Computed properties of NbWMo2S8 (Cm)

The starting structure is that of WS2 (R3m), with 1/2 of the W replaced by Mo and 1/4 of the W replaced by Nb in one ordered arrangement.

How was it computed?
The geometry is from PBE+D3(BJ) (GPAW, 500 eV cutoff) under symmetry constraints.

Computing times, on virtual CPUs of a shared server
Method | k-points | One run
PBE+D3(BJ) (GPAW) | 9×9×3 | 3.3 min on 8 CPUs
One run is the wall time to compute the 12-atom cell from scratch, at fixed geometry with those k-points, plus any analysis of its bands, orbitals and charges, which differs between methods.

The density of states is a broadened average over interpolated bands, and can be 20% or more from the value at the Fermi level itself. The orbitals' densities at the program's own Fermi level add up to more than the PBE+D3(BJ) density of states. Two such values in three are over 10% too low, and some by half. The formation energy's elemental references include the S8 molecule.

Where are the atoms?
The crystal is monoclinic (Cm). Its primitive cell in extended XYZ format, in Å:
12
Lattice="0 -3.1983 0 -5.939 1.5992 0.0874 1.5466 0 -10.9808" pbc="T T T"
S -4.13 -1.599 -1.551
S -1.258 0 -2.068
S -3.748 0 -4.262
S -0.883 -1.599 -4.78
S -3.348 -1.599 -6.963
S -0.522 0 -7.489
S -2.971 0 -9.794
S -0.092 -1.599 -10.316
Nb -4.776 0 -8.122
Mo -5.162 -1.599 -5.372
Mo -5.92 -1.599 0.055
W -5.538 0 -2.673

What does the calculation predict?
Property | PBE+D3(BJ)
Formation energy (eV/atom) | −1.051
Volume per atom (Å³) | 17.35
Density of states within 0.4 eV of E_F (states/eV per atom) | 0.24

It has no band gap in PBE+D3(BJ), and the states at the Fermi level are mainly Mo d, Nb d and S p.